Relaxed structures from a DFT study of interstitial Ag in HfO2 (Pca21)

They can include metastable forms and reference structures, such as a clean host or a free molecule. Learned potentials proposed many of the starting structures, and made any amorphous part.

A periodic cell (AgHf32O64, charge +3), relaxed in DD-RSH-CAM:
97
Lattice="10.4923 0 0 5.2462 -10.0601 0 5.2462 0 -10.1175" pbc="T T T"
Hf 10.549 -8.898 -10.07
Hf 16.292 -8.802 -10.082
Hf 18.584 -6.138 -10.11
Hf 10.665 -3.836 -10.116
Hf 13.314 -1.227 -10.096
Hf 7.979 -1.385 -10.03
Ag 13.662 -8.72 -9.865
O 14.805 -9.979 -8.976
O 11.913 -5.172 -8.851
O 17.165 -5.203 -8.853
O 19.846 -9.926 -8.799
O 14.531 -4.897 -8.846
O 9.297 -4.838 -8.848
O 6.741 -0.173 -8.785
O 12.084 -0.106 -8.835
O 13.72 -7.339 -8.43
O 8.601 -7.22 -8.354
O 6.015 -2.828 -8.378
O 11.24 -2.815 -8.353
O 11.168 -7.887 -8.278
O 16.518 -7.849 -8.287
O 8.614 -2.221 -8.3
O 13.865 -2.229 -8.322
Hf 10.294 -6.209 -7.565
Hf 15.607 -6.201 -7.575
Hf 7.699 -3.886 -7.559
Hf 18.264 -8.865 -7.491
Hf 12.933 -3.845 -7.545
Hf 5.076 -1.231 -7.548
Hf 10.353 -1.225 -7.521
Hf 12.752 -8.857 -7.287
O 14.254 -9.937 -6.361
O 6.433 -5.236 -6.331
O 11.688 -5.23 -6.318
O 9.057 -4.876 -6.308
O 14.323 -4.874 -6.335
O 11.662 -0.174 -6.324
O 9.035 -9.927 -6.249
O 6.352 -0.168 -6.243
O 14.903 -7.284 -5.918
O 9.709 -7.257 -5.814
O 7.111 -2.861 -5.81
O 12.353 -2.868 -5.8
O 4.488 -2.229 -5.799
O 9.75 -2.209 -5.787
O 7.103 -7.891 -5.74
O 12.287 -7.868 -5.636
Hf 15.846 -8.897 -5.09
Hf 5.39 -3.877 -5.06
Hf 8.023 -6.222 -5.024
Hf 13.273 -6.174 -5.033
Hf 10.625 -3.885 -5.031
Hf 8.006 -1.22 -5.028
Hf 13.253 -1.237 -5.032
Hf 10.545 -8.893 -4.935
O 14.497 -9.889 -3.808
O 6.627 -5.216 -3.8
O 11.872 -5.238 -3.795
O 9.253 -4.876 -3.785
O 14.497 -4.86 -3.812
O 6.624 -0.214 -3.778
O 11.843 -0.224 -3.823
O 9.221 -9.921 -3.712
O 5.925 -7.884 -3.302
O 8.591 -7.253 -3.269
O 13.843 -7.216 -3.292
O 5.953 -2.856 -3.28
O 11.197 -2.865 -3.265
O 3.337 -2.213 -3.263
O 8.577 -2.181 -3.266
O 11.18 -7.931 -3.17
Hf 7.599 -8.921 -2.659
Hf 12.974 -8.917 -2.581
Hf 12.927 -3.889 -2.557
Hf 7.691 -3.849 -2.564
Hf 5.063 -6.204 -2.535
Hf 10.335 -6.228 -2.506
Hf 5.086 -1.237 -2.507
Hf 10.311 -1.185 -2.51
O 6.479 -5.19 -1.281
O 11.728 -5.229 -1.268
O 3.862 -4.827 -1.282
O 9.111 -4.782 -1.286
O 6.454 -0.193 -1.262
O 1.117 -0.087 -1.258
O 8.853 -9.9 -1.243
O 14.284 -9.889 -1.245
O 12.562 -7.842 -0.78
O 7.142 -7.731 -0.79
O 7.149 -2.859 -0.754
O 12.375 -2.904 -0.777
O 4.594 -7.181 -0.734
O 9.871 -7.149 -0.672
O 4.503 -2.179 -0.735
O 9.804 -2.179 -0.721
Hf 8.026 -5.963 -0.037
Hf 10.67 -3.875 -0.003

A periodic cell (AgHf32O64, charge +2, net moment 1 μB), relaxed in DD-RSH-CAM:
97
Lattice="10.4923 0 0 5.2462 -10.0601 0 5.2462 0 -10.1175" pbc="T T T"
Hf 10.568 -8.889 -10.089
Hf 16.211 -8.866 -10.087
Hf 18.556 -6.165 -10.113
Hf 15.916 -3.868 -10.116
Hf 10.656 -3.846 -10.115
Hf 13.321 -1.221 -10.101
Hf 8.032 -1.353 -10.046
Ag 13.585 -8.696 -9.831
O 9.549 -0.005 -8.973
O 17.146 -5.219 -8.851
O 9.285 -4.853 -8.852
O 14.52 -4.859 -8.856
O 19.856 -9.92 -8.821
O 11.9 -5.181 -8.85
O 6.757 -0.178 -8.777
O 12.082 -0.118 -8.843
O 5.999 -2.841 -8.362
O 11.238 -2.83 -8.351
O 11.181 -7.88 -8.298
O 16.485 -7.875 -8.297
O 8.593 -7.22 -8.347
O 13.743 -7.231 -8.297
O 8.612 -2.251 -8.306
O 13.861 -2.209 -8.313
Hf 10.297 -6.204 -7.57
Hf 15.57 -6.215 -7.585
Hf 7.685 -3.895 -7.563
Hf 12.94 -3.845 -7.555
Hf 5.089 -1.215 -7.558
Hf 18.253 -8.867 -7.517
Hf 10.356 -1.235 -7.529
Hf 12.781 -8.831 -7.289
O 14.265 -9.924 -6.354
O 9.045 -9.919 -6.284
O 6.429 -5.236 -6.321
O 11.69 -5.227 -6.319
O 9.06 -4.87 -6.311
O 14.323 -4.861 -6.33
O 11.673 -0.181 -6.326
O 6.366 -0.154 -6.244
O 14.94 -7.262 -5.855
O 7.12 -7.896 -5.757
O 9.725 -7.245 -5.816
O 7.118 -2.857 -5.806
O 12.354 -2.863 -5.807
O 4.5 -2.215 -5.801
O 9.747 -2.203 -5.769
O 12.304 -7.86 -5.631
Hf 15.866 -8.896 -5.08
Hf 5.394 -3.869 -5.053
Hf 13.26 -1.227 -5.053
Hf 10.554 -8.886 -4.954
Hf 8.018 -6.219 -5.034
Hf 13.286 -6.165 -5.027
Hf 10.633 -3.882 -5.031
Hf 8.007 -1.212 -5.024
O 9.221 -9.916 -3.767
O 14.503 -9.888 -3.808
O 6.64 -5.219 -3.792
O 11.881 -5.232 -3.789
O 9.257 -4.874 -3.785
O 14.513 -4.867 -3.802
O 6.625 -0.201 -3.777
O 11.859 -0.224 -3.814
O 5.929 -7.891 -3.309
O 8.597 -7.256 -3.284
O 13.832 -7.213 -3.273
O 5.957 -2.851 -3.277
O 11.194 -2.867 -3.256
O 3.335 -2.216 -3.284
O 8.58 -2.173 -3.254
O 11.172 -7.929 -3.173
Hf 7.626 -8.926 -2.632
Hf 12.969 -8.912 -2.567
Hf 7.681 -3.838 -2.552
Hf 5.07 -6.219 -2.523
Hf 10.322 -6.228 -2.501
Hf 12.937 -3.881 -2.546
Hf 5.062 -1.208 -2.515
Hf 10.323 -1.178 -2.514
O 8.953 -9.94 -1.302
O 14.305 -9.883 -1.254
O 6.458 -5.172 -1.275
O 11.711 -5.229 -1.263
O 3.841 -4.847 -1.276
O 9.094 -4.799 -1.284
O 6.476 -0.219 -1.264
O 1.154 -0.1 -1.246
O 7.072 -7.689 -0.864
O 12.506 -7.868 -0.766
O 12.389 -2.896 -0.764
O 4.513 -2.212 -0.761
O 4.546 -7.196 -0.735
O 9.826 -7.172 -0.668
O 7.167 -2.867 -0.732
O 9.812 -2.176 -0.726
Hf 8.014 -5.987 -0.028

A periodic cell (AgHf32O64, charge +1), relaxed in DD-RSH-CAM:
97
Lattice="10.4923 0 0 5.2462 -10.0601 0 5.2462 0 -10.1175" pbc="T T T"
Hf 10.6 -8.891 -10.103
Hf 18.527 -6.193 -10.116
Hf 15.921 -3.859 -10.108
Hf 10.634 -3.843 -10.115
Hf 8.067 -1.28 -10.069
Hf 13.326 -1.213 -10.113
Ag 13.509 -8.582 -9.713
O 9.539 -0.083 -8.981
O 11.884 -5.195 -8.866
O 17.134 -5.227 -8.852
O 9.271 -4.864 -8.859
O 14.506 -4.855 -8.878
O 12.049 -0.147 -8.862
O 19.838 -9.907 -8.845
O 6.728 -0.202 -8.762
O 11.176 -7.882 -8.308
O 16.436 -7.907 -8.323
O 8.573 -7.214 -8.331
O 5.968 -2.867 -8.331
O 11.229 -2.858 -8.342
O 8.601 -2.266 -8.32
O 13.851 -2.201 -8.312
O 13.732 -7.136 -8.076
Hf 18.223 -8.88 -7.555
Hf 10.296 -6.199 -7.582
Hf 15.554 -6.232 -7.581
Hf 7.679 -3.894 -7.573
Hf 12.947 -3.863 -7.573
Hf 5.087 -1.201 -7.568
Hf 10.356 -1.248 -7.542
Hf 12.783 -8.825 -7.271
O 14.27 -9.917 -6.355
O 9.042 -9.91 -6.314
O 6.438 -5.235 -6.316
O 11.7 -5.23 -6.326
O 9.068 -4.866 -6.321
O 14.337 -4.832 -6.32
O 11.681 -0.194 -6.331
O 6.36 -0.15 -6.233
O 7.136 -7.897 -5.79
O 9.748 -7.229 -5.815
O 14.997 -7.226 -5.772
O 7.131 -2.857 -5.801
O 12.365 -2.867 -5.813
O 4.514 -2.199 -5.791
O 9.752 -2.203 -5.758
O 12.323 -7.871 -5.594
Hf 15.888 -8.901 -5.079
Hf 8.019 -6.218 -5.051
Hf 5.403 -3.87 -5.055
Hf 13.266 -1.217 -5.067
Hf 10.551 -8.875 -4.953
Hf 13.31 -6.165 -5.029
Hf 10.646 -3.884 -5.037
Hf 8.015 -1.21 -5.024
O 9.224 -9.921 -3.796
O 14.514 -9.889 -3.812
O 6.657 -5.227 -3.787
O 11.897 -5.229 -3.788
O 9.267 -4.871 -3.794
O 14.537 -4.876 -3.788
O 6.633 -0.193 -3.777
O 11.877 -0.219 -3.801
O 5.939 -7.904 -3.337
O 8.61 -7.26 -3.31
O 5.969 -2.851 -3.285
O 11.201 -2.87 -3.255
O 3.337 -2.219 -3.291
O 11.165 -7.933 -3.16
O 13.829 -7.209 -3.245
O 8.588 -2.163 -3.247
Hf 7.655 -8.909 -2.592
Hf 12.968 -8.907 -2.556
Hf 7.678 -3.828 -2.559
Hf 5.091 -6.253 -2.505
Hf 10.316 -6.226 -2.503
Hf 12.949 -3.877 -2.527
Hf 5.061 -1.19 -2.534
Hf 10.341 -1.178 -2.522
O 9.075 -9.917 -1.324
O 14.341 -9.877 -1.268
O 11.696 -5.228 -1.262
O 6.438 -5.137 -1.282
O 3.828 -4.869 -1.269
O 9.079 -4.803 -1.298
O 6.509 -0.246 -1.275
O 1.211 -0.131 -1.235
O 6.997 -7.647 -0.978
O 4.517 -2.224 -0.791
O 12.458 -7.898 -0.75
O 4.508 -7.213 -0.717
O 9.78 -7.173 -0.675
O 1.915 -2.887 -0.74
O 7.175 -2.872 -0.719
O 9.82 -2.172 -0.728
Hf 7.985 -5.992 -0.062
Hf 10.862 -8.933 -0.013

A periodic cell (AgHf32O64, net moment 1 μB), relaxed in DD-RSH-CAM:
97
Lattice="10.4923 0 0 5.2462 -10.0601 0 5.2462 0 -10.1175" pbc="T T T"
Hf 10.673 -8.873 -10.096
Hf 8.073 -1.211 -10.064
Ag 13.708 -8.334 -9.443
O 9.582 -0.111 -9.02
O 19.86 -9.893 -8.852
O 11.902 -5.208 -8.928
O 17.165 -5.205 -8.888
O 14.505 -4.952 -8.905
O 9.291 -4.837 -8.887
O 12.076 -0.126 -8.871
O 6.727 -0.188 -8.765
O 11.242 -2.853 -8.369
O 11.176 -7.872 -8.266
O 16.407 -7.894 -8.286
O 8.577 -7.185 -8.325
O 5.961 -2.87 -8.328
O 8.599 -2.231 -8.304
O 13.87 -2.212 -8.33
Hf 18.239 -8.867 -7.565
Hf 10.313 -6.163 -7.607
Hf 7.694 -3.877 -7.602
Hf 12.964 -3.89 -7.611
Hf 5.1 -1.187 -7.575
Hf 10.378 -1.235 -7.558
Hf 15.537 -6.228 -7.502
Hf 12.736 -8.775 -7.182
O 13.6 -6.911 -7.228
O 14.294 -9.862 -6.355
O 6.473 -5.216 -6.355
O 11.7 -5.184 -6.364
O 9.086 -4.846 -6.354
O 9.052 -9.888 -6.318
O 14.409 -4.694 -6.324
O 11.704 -0.183 -6.336
O 6.355 -0.154 -6.214
O 7.204 -7.909 -5.778
O 9.803 -7.197 -5.811
O 7.156 -2.841 -5.802
O 12.381 -2.841 -5.849
O 9.768 -2.175 -5.766
O 4.547 -2.143 -5.768
O 15.237 -7.08 -5.504
O 12.341 -7.968 -5.368
Hf 8.042 -6.197 -5.081
Hf 13.363 -6.202 -5.14
Hf 10.673 -3.864 -5.062
Hf 5.417 -3.847 -5.072
Hf 13.279 -1.209 -5.076
Hf 15.942 -8.892 -5.042
Hf 8.035 -1.182 -5.037
Hf 10.535 -8.867 -4.913
O 9.225 -9.922 -3.771
O 14.532 -9.875 -3.812
O 6.67 -5.211 -3.832
O 11.914 -5.234 -3.844
O 14.529 -4.85 -3.814
O 9.272 -4.843 -3.841
O 6.638 -0.213 -3.765
O 11.901 -0.208 -3.793
O 5.966 -7.934 -3.256
O 8.621 -7.233 -3.332
O 11.218 -2.863 -3.271
O 5.974 -2.843 -3.278
O 3.345 -2.209 -3.293
O 8.609 -2.14 -3.258
O 13.816 -7.183 -3.209
O 11.138 -7.974 -3.083
Hf 7.7 -8.888 -2.552
Hf 12.981 -8.898 -2.568
Hf 5.071 -6.245 -2.573
Hf 10.352 -6.201 -2.554
Hf 12.966 -3.884 -2.557
Hf 7.696 -3.805 -2.607
Hf 5.07 -1.185 -2.527
Hf 10.365 -1.165 -2.518
O 6.442 -5.132 -1.358
O 9.138 -4.747 -1.361
O 9.098 -9.866 -1.286
O 14.372 -9.865 -1.275
O 11.735 -5.223 -1.297
O 3.853 -4.856 -1.294
O 6.529 -0.25 -1.273
O 1.249 -0.143 -1.228
O 7.08 -7.705 -0.923
O 9.818 -7.144 -0.766
O 4.529 -2.208 -0.795
O 12.501 -7.905 -0.725
O 4.568 -7.187 -0.708
O 1.938 -2.875 -0.736
O 7.207 -2.878 -0.734
O 9.847 -2.159 -0.728
Hf 7.985 -5.95 -0.2
Hf 10.869 -8.921 -0.044
Hf 13.312 -6.184 -0.018
Hf 10.71 -3.867 -0.004
Hf 5.406 -3.832 -0.037
Hf 8.105 -1.199 -0.004

A periodic cell (AgHf32O64, charge -1), relaxed in DD-RSH-CAM:
97
Lattice="10.4923 0 0 5.2462 -10.0601 0 5.2462 0 -10.1175" pbc="T T T"
Hf 10.694 -8.876 -10.092
Hf 16.118 -8.884 -10.098
Hf 8.081 -1.215 -10.051
Ag 13.731 -8.332 -9.432
O 9.657 -0.216 -9.073
O 19.882 -9.897 -8.854
O 11.904 -5.221 -8.932
O 17.172 -5.192 -8.927
O 14.491 -4.941 -8.902
O 9.297 -4.831 -8.888
O 12.117 -0.11 -8.861
O 6.739 -0.185 -8.778
O 11.253 -2.86 -8.382
O 11.167 -7.877 -8.254
O 16.502 -7.887 -8.25
O 8.601 -7.173 -8.324
O 5.956 -2.868 -8.339
O 8.59 -2.248 -8.287
O 13.868 -2.213 -8.322
Hf 18.272 -8.854 -7.56
Hf 10.325 -6.147 -7.609
Hf 7.672 -3.902 -7.612
Hf 12.963 -3.906 -7.601
Hf 10.389 -1.253 -7.557
Hf 5.115 -1.186 -7.578
Hf 15.403 -6.308 -7.52
Hf 12.746 -8.704 -7.179
O 13.431 -6.762 -7.084
O 14.303 -9.86 -6.382
O 6.44 -5.248 -6.386
O 11.647 -5.124 -6.351
O 9.061 -4.854 -6.361
O 9.078 -9.891 -6.313
O 14.402 -4.676 -6.3
O 11.719 -0.191 -6.341
O 6.379 -0.145 -6.229
O 7.226 -7.935 -5.753
O 9.829 -7.195 -5.809
O 7.151 -2.85 -5.806
O 12.374 -2.821 -5.848
O 9.757 -2.168 -5.759
O 4.559 -2.14 -5.77
O 15.209 -7.13 -5.547
O 12.388 -8.012 -5.284
Hf 15.944 -8.915 -5.058
Hf 8.029 -6.202 -5.098
Hf 13.344 -6.193 -5.087
Hf 5.422 -3.864 -5.086
Hf 8.024 -1.168 -5.059
Hf 13.292 -1.207 -5.08
Hf 10.654 -3.841 -5.05
Hf 10.549 -8.873 -4.915
O 9.233 -9.919 -3.772
O 14.522 -9.876 -3.823
O 6.672 -5.217 -3.843
O 11.914 -5.213 -3.842
O 14.548 -4.864 -3.801
O 9.258 -4.834 -3.85
O 6.628 -0.232 -3.76
O 11.899 -0.218 -3.797
O 5.955 -7.939 -3.281
O 8.616 -7.23 -3.349
O 11.215 -2.86 -3.258
O 5.968 -2.849 -3.277
O 3.345 -2.21 -3.304
O 8.604 -2.139 -3.269
O 13.824 -7.178 -3.169
O 11.134 -7.972 -3.089
Hf 7.699 -8.887 -2.561
Hf 12.961 -8.896 -2.57
Hf 5.089 -6.26 -2.55
Hf 10.348 -6.196 -2.574
Hf 7.691 -3.802 -2.612
Hf 12.975 -3.875 -2.546
Hf 5.069 -1.182 -2.514
Hf 10.355 -1.159 -2.518
O 6.453 -5.13 -1.358
O 9.142 -4.737 -1.363
O 9.061 -9.883 -1.292
O 14.361 -9.862 -1.279
O 11.74 -5.215 -1.316
O 3.857 -4.863 -1.289
O 6.509 -0.228 -1.259
O 1.233 -0.142 -1.237
O 7.07 -7.702 -0.965
O 9.843 -7.127 -0.837
O 4.519 -2.24 -0.818
O 12.506 -7.896 -0.725
O 4.582 -7.186 -0.69
O 1.937 -2.872 -0.74
O 7.203 -2.863 -0.746
O 9.844 -2.155 -0.729
Hf 8.017 -5.985 -0.199
Hf 13.313 -6.181 -0.02
Hf 10.711 -3.874 -0.014
Hf 5.415 -3.841 -0.042
Hf 8.104 -1.195 0

A periodic cell (AgHf32O64, charge -2, net moment 1 μB), relaxed in DD-RSH-CAM:
97
Lattice="10.4923 0 0 5.2462 -10.0601 0 5.2462 0 -10.1175" pbc="T T T"
Hf 18.491 -6.229 -10.092
Hf 10.626 -3.872 -10.105
O 11.85 -0.265 -9.051
O 19.82 -9.947 -8.973
O 14.533 -9.883 -8.904
O 11.911 -5.221 -8.922
O 17.143 -5.223 -8.868
O 14.542 -4.865 -8.867
O 6.673 -0.178 -8.884
O 9.269 -4.884 -8.845
O 16.484 -7.927 -8.45
O 13.827 -7.196 -8.378
O 5.951 -2.848 -8.414
O 8.587 -2.215 -8.361
O 13.836 -2.191 -8.361
O 11.167 -7.909 -8.325
O 8.548 -7.239 -8.33
O 11.182 -2.903 -8.297
Hf 18.2 -9.018 -7.905
Hf 12.966 -8.871 -7.629
Hf 10.268 -6.272 -7.573
Hf 15.594 -6.262 -7.61
Hf 7.682 -3.865 -7.59
Hf 12.945 -3.876 -7.635
Hf 5.129 -1.188 -7.613
Hf 10.324 -1.168 -7.579
O 11.939 -0.433 -6.577
O 14.277 -9.961 -6.413
O 9.156 -9.863 -6.44
O 11.697 -5.255 -6.379
O 6.42 -5.176 -6.365
O 14.328 -4.855 -6.354
O 6.463 -0.15 -6.386
O 9.057 -4.811 -6.308
O 14.864 -7.297 -6.006
O 7.068 -2.733 -5.965
O 12.364 -7.865 -5.828
O 12.444 -2.972 -5.765
O 4.526 -2.174 -5.811
O 9.793 -2.201 -5.802
O 9.755 -7.181 -5.738
Ag 7.58 -8.486 -5.407
Hf 8.03 -1.17 -5.151
Hf 10.672 -8.894 -5.129
Hf 13.275 -6.163 -5.138
Hf 10.665 -3.891 -5.09
Hf 13.257 -1.226 -5.14
Hf 5.417 -3.852 -5.017
Hf 7.967 -6.038 -4.863
Hf 15.659 -8.433 -4.547
O 5.955 -6.529 -4.137
O 7.094 -4.498 -4.039
O 9.244 -9.886 -3.871
O 11.773 -0.282 -3.856
O 6.607 -0.205 -3.887
O 14.401 -9.894 -3.817
O 11.964 -5.264 -3.812
O 9.451 -4.915 -3.779
O 14.495 -4.812 -3.768
O 13.945 -7.355 -3.455
O 11.198 -7.925 -3.283
O 11.182 -2.911 -3.267
O 3.268 -2.157 -3.277
O 8.597 -2.14 -3.338
O 5.878 -2.795 -3.173
O 8.498 -7.085 -3.021
Hf 12.898 -8.976 -2.582
Hf 12.938 -3.856 -2.56
Hf 5.016 -1.159 -2.581
Hf 10.345 -1.162 -2.612
Hf 7.65 -8.916 -2.539
O 5.669 -8.29 -2.48
Hf 10.358 -6.248 -2.515
Hf 5.018 -6.235 -2.409
Hf 7.812 -3.704 -2.42
O 6.465 -5.206 -1.37
O 6.46 -0.209 -1.379
O 9.084 -9.881 -1.308
O 14.324 -9.928 -1.319
O 11.714 -5.24 -1.283
O 3.799 -4.87 -1.254
O 9.112 -4.851 -1.261
O 1.267 -0.333 -1.268
O 9.723 -2.276 -0.857
O 12.428 -7.916 -0.806
O 9.839 -7.19 -0.698
O 1.919 -2.907 -0.733
O 7.116 -2.868 -0.657
O 4.52 -2.189 -0.745
O 7.258 -7.964 -0.597
O 4.503 -7.157 -0.579
Hf 5.471 -8.89 -0.138
Hf 10.628 -8.932 -0.087
Hf 8.082 -1.218 -0.057
Hf 8.064 -6.22 -0.029
Hf 10.673 -3.884 -0.031
Hf 2.794 -1.211 -0.009

A periodic cell (AgHf32O64, charge -3, net moment 2 μB), relaxed in DD-RSH-CAM:
97
Lattice="10.4923 0 0 5.2462 -10.0601 0 5.2462 0 -10.1175" pbc="T T T"
Hf 10.785 -8.865 -10.051
Hf 8.036 -1.119 -10.05
Ag 13.595 -8.352 -9.455
O 9.632 -0.186 -9.092
O 19.83 -9.873 -8.891
O 11.891 -5.209 -8.931
O 17.15 -5.207 -8.936
O 14.465 -4.92 -8.906
O 9.276 -4.814 -8.884
O 12.07 -0.117 -8.879
O 6.585 -0.344 -8.697
O 11.224 -2.861 -8.361
O 11.087 -7.847 -8.286
O 8.534 -7.137 -8.289
O 5.902 -2.933 -8.296
O 8.559 -2.233 -8.289
O 13.83 -2.21 -8.336
O 16.431 -7.92 -8.247
Hf 18.261 -8.87 -7.599
Hf 10.306 -6.137 -7.606
Hf 7.651 -3.899 -7.612
Hf 12.949 -3.905 -7.601
Hf 5.058 -1.205 -7.581
Hf 10.356 -1.231 -7.575
Hf 15.363 -6.321 -7.538
Hf 12.592 -8.758 -7.147
O 13.405 -6.846 -7.081
O 9.08 -9.911 -6.359
O 14.308 -9.891 -6.405
O 6.43 -5.275 -6.391
O 11.647 -5.136 -6.352
O 9.054 -4.844 -6.367
O 11.729 -0.218 -6.369
O 14.381 -4.719 -6.302
O 6.42 -0.324 -6.165
O 7.238 -7.961 -5.779
O 9.843 -7.149 -5.79
O 7.177 -2.922 -5.764
O 12.379 -2.838 -5.839
O 4.535 -2.195 -5.763
O 9.767 -2.185 -5.771
O 15.224 -7.141 -5.57
Hf 15.922 -8.945 -5.119
O 12.547 -8.121 -5.132
Hf 8.03 -6.216 -5.121
Hf 13.382 -6.241 -5.056
Hf 5.418 -3.904 -5.076
Hf 10.661 -3.848 -5.054
Hf 8.024 -1.18 -5.074
Hf 13.302 -1.209 -5.093
Hf 10.625 -8.865 -4.969
O 14.53 -9.896 -3.853
O 9.266 -4.833 -3.858
O 9.234 -9.926 -3.832
O 6.7 -5.241 -3.822
O 11.94 -5.222 -3.843
O 14.58 -4.891 -3.785
O 11.895 -0.238 -3.829
O 6.632 -0.253 -3.731
O 5.939 -7.98 -3.376
O 8.634 -7.24 -3.396
O 11.211 -2.873 -3.257
O 5.955 -2.847 -3.287
O 3.336 -2.208 -3.303
O 8.608 -2.148 -3.265
O 11.142 -7.945 -3.086
O 13.878 -7.166 -3.1
Hf 7.696 -8.876 -2.621
Hf 12.958 -8.885 -2.602
Hf 10.345 -6.183 -2.596
Hf 7.674 -3.787 -2.614
Hf 5.185 -6.345 -2.457
Hf 12.991 -3.879 -2.537
Hf 5.063 -1.157 -2.534
Hf 10.348 -1.155 -2.531
O 9.131 -4.715 -1.371
O 14.339 -9.88 -1.339
O 9.09 -9.824 -1.349
O 11.732 -5.204 -1.322
O 6.423 -5.032 -1.341
O 3.848 -4.851 -1.27
O 6.485 -0.197 -1.265
O 1.249 -0.141 -1.279
O 6.974 -7.493 -1.228
O 9.824 -7.095 -0.86
O 7.18 -2.81 -0.754
O 4.489 -2.2 -0.823
O 12.483 -7.889 -0.715
O 1.918 -2.848 -0.733
O 9.839 -2.139 -0.723
O 4.575 -7.18 -0.627
Hf 8.002 -5.966 -0.21
Hf 10.803 -8.846 -0.019
Hf 13.303 -6.181 -0.021
Hf 10.708 -3.855 -0.016
Hf 5.381 -3.792 -0.036
Hf 8.087 -1.14 -0.03

A periodic cell (AgHf32O64, charge -3), relaxed in DD-RSH-CAM:
97
Lattice="10.4923 0 0 5.2462 -10.0601 0 5.2462 0 -10.1175" pbc="T T T"
Hf 16.03 -8.815 -10.068
Hf 10.81 -8.881 -9.967
Hf 8.002 -1.103 -10.026
Ag 13.535 -8.375 -9.553
O 9.586 -0.16 -9.038
O 19.807 -9.902 -8.857
O 11.86 -5.253 -8.925
O 17.123 -5.23 -8.93
O 14.444 -4.895 -8.913
O 9.251 -4.821 -8.878
O 12.044 -0.139 -8.85
O 6.558 -0.442 -8.652
O 11.211 -2.887 -8.351
O 8.524 -7.145 -8.282
O 5.872 -2.964 -8.283
O 8.558 -2.248 -8.272
O 13.804 -2.221 -8.312
O 16.468 -7.932 -8.208
O 11.008 -7.963 -8.064
Hf 18.256 -8.886 -7.577
Hf 15.353 -6.332 -7.579
Hf 10.286 -6.15 -7.595
Hf 7.626 -3.903 -7.612
Hf 12.932 -3.928 -7.602
Hf 10.349 -1.257 -7.572
Hf 5.033 -1.227 -7.553
Hf 12.712 -8.772 -7.228
O 13.408 -6.831 -7.139
O 14.276 -9.89 -6.392
O 6.429 -5.268 -6.37
O 9.044 -4.848 -6.364
O 11.704 -0.231 -6.35
O 9.048 -9.915 -6.304
O 11.633 -5.148 -6.346
O 14.367 -4.722 -6.301
O 6.348 -0.166 -6.178
O 7.217 -7.966 -5.77
O 9.805 -7.17 -5.79
O 7.135 -2.873 -5.787
O 12.363 -2.847 -5.834
O 9.745 -2.173 -5.752
O 4.523 -2.193 -5.731
O 15.183 -7.17 -5.6
O 12.37 -8.019 -5.32
Hf 15.919 -8.944 -5.105
Hf 8.005 -6.219 -5.12
Hf 13.362 -6.232 -5.088
Hf 5.398 -3.916 -5.061
Hf 7.986 -1.178 -5.054
Hf 13.275 -1.229 -5.061
Hf 10.643 -3.845 -5.05
Hf 10.536 -8.851 -4.914
O 9.243 -4.838 -3.861
O 9.23 -9.943 -3.783
O 14.508 -9.895 -3.849
O 6.689 -5.244 -3.81
O 11.931 -5.216 -3.848
O 14.568 -4.905 -3.78
O 11.885 -0.239 -3.807
O 6.622 -0.229 -3.733
O 5.925 -7.98 -3.385
O 8.65 -7.286 -3.436
O 11.188 -2.874 -3.254
O 5.943 -2.84 -3.283
O 3.318 -2.218 -3.281
O 8.576 -2.146 -3.272
O 11.148 -7.949 -3.113
O 13.857 -7.208 -3.134
Hf 7.673 -8.875 -2.592
Hf 10.339 -6.179 -2.613
Hf 7.656 -3.792 -2.599
Hf 12.947 -8.903 -2.548
Hf 12.975 -3.89 -2.526
Hf 5.052 -1.165 -2.489
Hf 10.325 -1.156 -2.517
Hf 5.184 -6.365 -2.425
O 9.125 -4.711 -1.379
O 14.302 -9.908 -1.323
O 9.07 -9.819 -1.319
O 6.965 -7.435 -1.289
O 11.723 -5.212 -1.323
O 6.405 -5.022 -1.335
O 3.835 -4.873 -1.268
O 1.2 -0.146 -1.264
O 6.456 -0.196 -1.239
O 9.821 -7.093 -0.919
O 4.471 -2.205 -0.796
O 12.47 -7.888 -0.702
O 1.896 -2.852 -0.73
O 7.157 -2.813 -0.741
O 9.809 -2.152 -0.719
O 4.586 -7.192 -0.579
Hf 8.026 -5.971 -0.196
Hf 13.293 -6.186 -0.006
Hf 10.699 -3.851 -0.019
Hf 5.359 -3.809 -0.029
Hf 8.062 -1.152 -0.008
